Relaxed structures: LiScC

A uniaxial stress strained LiScC along [111]. Positive strain is tensile. The atoms and the rest of the lattice relaxed, so that the only stress is the imposed one.

LiScC (F-43m), relaxed in PBEsol (Quantum ESPRESSO):
{"group": "F-43m", "cell": {"a": 5.267}, "sites": [["C", "4d", 0.25, 0.25, 0.75], ["Li", "4a", 0, 0, 0], ["Sc", "4b", 0, 0, 0.5]]}

LiScC (F-43m), relaxed in LDA (GPAW):
{"group": "F-43m", "cell": {"a": 5.218}, "sites": [["C", "4d", 0.25, 0.25, 0.75], ["Li", "4a", 0, 0, 0], ["Sc", "4b", 0, 0, 0.5]]}

LiScC (F-43m), relaxed in SCAN (GPAW):
{"group": "F-43m", "cell": {"a": 5.304}, "sites": [["C", "4c", 0.25, 0.25, 0.25], ["Li", "4a", 0, 0, 0], ["Sc", "4b", 0, 0, 0.5]]}

LiScC (F-43m), -2% uniaxial strain along [111], relaxed in r2SCAN (VASP):
{"group": "R3m", "cell": {"a": 3.784, "c": 9.027}, "sites": [["C", "3a", 0, 0, 0.249], ["Li", "3a", 0, 0, 0.0003], ["Sc", "3a", 0, 0, 0.5007]]}

LiScC (F-43m), -2% uniaxial strain along [111], relaxed in PBEsol (Quantum ESPRESSO):
{"group": "R3m", "cell": {"a": 3.748, "c": 8.94}, "sites": [["C", "3a", 0, 0, 0.7509], ["Li", "3a", 0, 0, 0.0001], ["Sc", "3a", 0, 0, 0.499]]}

LiScC (F-43m), -2% uniaxial strain along [111], relaxed in LDA (GPAW):
{"group": "R3m", "cell": {"a": 3.714, "c": 8.858}, "sites": [["C", "3a", 0, 0, 0.2491], ["Li", "3a", 0, 0, 0.9998], ["Sc", "3a", 0, 0, 0.501]]}

LiScC (F-43m), -2% uniaxial strain along [111], relaxed in SCAN (GPAW):
{"group": "R3m", "cell": {"a": 3.774, "c": 9.002}, "sites": [["C", "3a", 0, 0, 0.2492], ["Li", "3a", 0, 0, 0], ["Sc", "3a", 0, 0, 0.5008]]}

LiScC (F-43m), -1% uniaxial strain along [111], relaxed in r2SCAN (VASP):
{"group": "R3m", "cell": {"a": 3.772, "c": 9.119}, "sites": [["C", "3a", 0, 0, 0.2495], ["Li", "3a", 0, 0, 0.0002], ["Sc", "3a", 0, 0, 0.5003]]}

LiScC (F-43m), -1% uniaxial strain along [111], relaxed in PBEsol (Quantum ESPRESSO):
{"group": "R3m", "cell": {"a": 3.736, "c": 9.031}, "sites": [["C", "3a", 0, 0, 0.2496], ["Li", "3a", 0, 0, 0], ["Sc", "3a", 0, 0, 0.5004]]}

LiScC (F-43m), -1% uniaxial strain along [111], relaxed in LDA (GPAW):
{"group": "R3m", "cell": {"a": 3.702, "c": 8.948}, "sites": [["C", "3a", 0, 0, 0.2496], ["Li", "3a", 0, 0, 0], ["Sc", "3a", 0, 0, 0.5005]]}

LiScC (F-43m), -1% uniaxial strain along [111], relaxed in SCAN (GPAW):
{"group": "R3m", "cell": {"a": 3.762, "c": 9.094}, "sites": [["C", "3a", 0, 0, 0.2496], ["Li", "3a", 0, 0, 0], ["Sc", "3a", 0, 0, 0.5004]]}

LiScC (F-43m), +1% uniaxial strain along [111], relaxed in r2SCAN (VASP):
{"group": "R3m", "cell": {"a": 3.749, "c": 9.304}, "sites": [["C", "3a", 0, 0, 0.7496], ["Li", "3a", 0, 0, 0.0001], ["Sc", "3a", 0, 0, 0.5003]]}

LiScC (F-43m), +1% uniaxial strain along [111], relaxed in PBEsol (Quantum ESPRESSO):
{"group": "R3m", "cell": {"a": 3.713, "c": 9.214}, "sites": [["C", "3a", 0, 0, 0.2504], ["Li", "3a", 0, 0, 0.9999], ["Sc", "3a", 0, 0, 0.4997]]}

LiScC (F-43m), +1% uniaxial strain along [111], relaxed in LDA (GPAW):
{"group": "R3m", "cell": {"a": 3.678, "c": 9.129}, "sites": [["C", "3a", 0, 0, 0.2504], ["Li", "3a", 0, 0, 0], ["Sc", "3a", 0, 0, 0.4996]]}

LiScC (F-43m), +1% uniaxial strain along [111], relaxed in SCAN (GPAW):
{"group": "R3m", "cell": {"a": 3.739, "c": 9.278}, "sites": [["C", "3a", 0, 0, 0.7496], ["Li", "3a", 0, 0, 0.0001], ["Sc", "3a", 0, 0, 0.5003]]}

LiScC (F-43m), +2% uniaxial strain along [111], relaxed in r2SCAN (VASP):
{"group": "R3m", "cell": {"a": 3.738, "c": 9.396}, "sites": [["C", "3a", 0, 0, 0.7491], ["Li", "3a", 0, 0, 0.0004], ["Sc", "3a", 0, 0, 0.5004]]}

LiScC (F-43m), +2% uniaxial strain along [111], relaxed in PBEsol (Quantum ESPRESSO):
{"group": "R3m", "cell": {"a": 3.701, "c": 9.305}, "sites": [["C", "3a", 0, 0, 0.2509], ["Li", "3a", 0, 0, 0.9998], ["Sc", "3a", 0, 0, 0.4994]]}

LiScC (F-43m), +2% uniaxial strain along [111], relaxed in LDA (GPAW):
{"group": "R3m", "cell": {"a": 3.667, "c": 9.219}, "sites": [["C", "3a", 0, 0, 0.2508], ["Li", "3a", 0, 0, 0.9999], ["Sc", "3a", 0, 0, 0.4993]]}

LiScC (F-43m), +2% uniaxial strain along [111], relaxed in SCAN (GPAW):
{"group": "R3m", "cell": {"a": 3.728, "c": 9.37}, "sites": [["C", "3a", 0, 0, 0.2507], ["Li", "3a", 0, 0, 0.9997], ["Sc", "3a", 0, 0, 0.4995]]}

LiScC (F-43m), +2% uniaxial strain along [111], other dimensions held, relaxed in r2SCAN (VASP):
{"group": "R3m", "cell": {"a": 3.761, "c": 9.396}, "sites": [["C", "3a", 0, 0, 0.7494], ["Li", "3a", 0, 0, 0.0003], ["Sc", "3a", 0, 0, 0.5003]]}

LiScC (F-43m), +2% uniaxial strain along [111], other dimensions held, relaxed in PBEsol (Quantum ESPRESSO):
{"group": "R3m", "cell": {"a": 3.724, "c": 9.305}, "sites": [["C", "3a", 0, 0, 0.7494], ["Li", "3a", 0, 0, 0.0002], ["Sc", "3a", 0, 0, 0.5004]]}

LiScC (F-43m), +2% uniaxial strain along [111], other dimensions held, relaxed in LDA (GPAW):
{"group": "R3m", "cell": {"a": 3.69, "c": 9.219}, "sites": [["C", "3a", 0, 0, 0.2506], ["Li", "3a", 0, 0, 0.9999], ["Sc", "3a", 0, 0, 0.4995]]}

LiScC (F-43m), +2% uniaxial strain along [111], other dimensions held, relaxed in SCAN (GPAW):
{"group": "R3m", "cell": {"a": 3.75, "c": 9.37}, "sites": [["C", "3a", 0, 0, 0.7495], ["Li", "3a", 0, 0, 0.0002], ["Sc", "3a", 0, 0, 0.5003]]}
